Relaxed structures: Sr2SnTiO6

The crystal structure of Sr2SnTiO6 was changed from P4/mmm to I4/m, P4mm or Fm-3m. The composition was held, and the atoms and the lattice relaxed within each structure's symmetry.

Sr2SnTiO6 (I4/m), relaxed in r2SCAN (VASP):
{"group": "I4/m", "cell": {"a": 5.608, "c": 8.039}, "sites": [["O", "4e", 0, 0, 0.2444], ["O", "8h", 0.2063, 0.7178, 0], ["Sn", "2b", 0, 0, 0.5], ["Sr", "4d", 0, 0.5, 0.25], ["Ti", "2a", 0, 0, 0]]}

Sr2SnTiO6 (Fm-3m), unstable to distortion according to a learned potential, relaxed in r2SCAN (VASP):
{"group": "Fm-3m", "cell": {"a": 7.982}, "sites": [["O", "24e", 0, 0, 0.2445], ["Sn", "4b", 0, 0, 0.5], ["Sr", "8c", 0.25, 0.25, 0.25], ["Ti", "4a", 0, 0, 0]]}
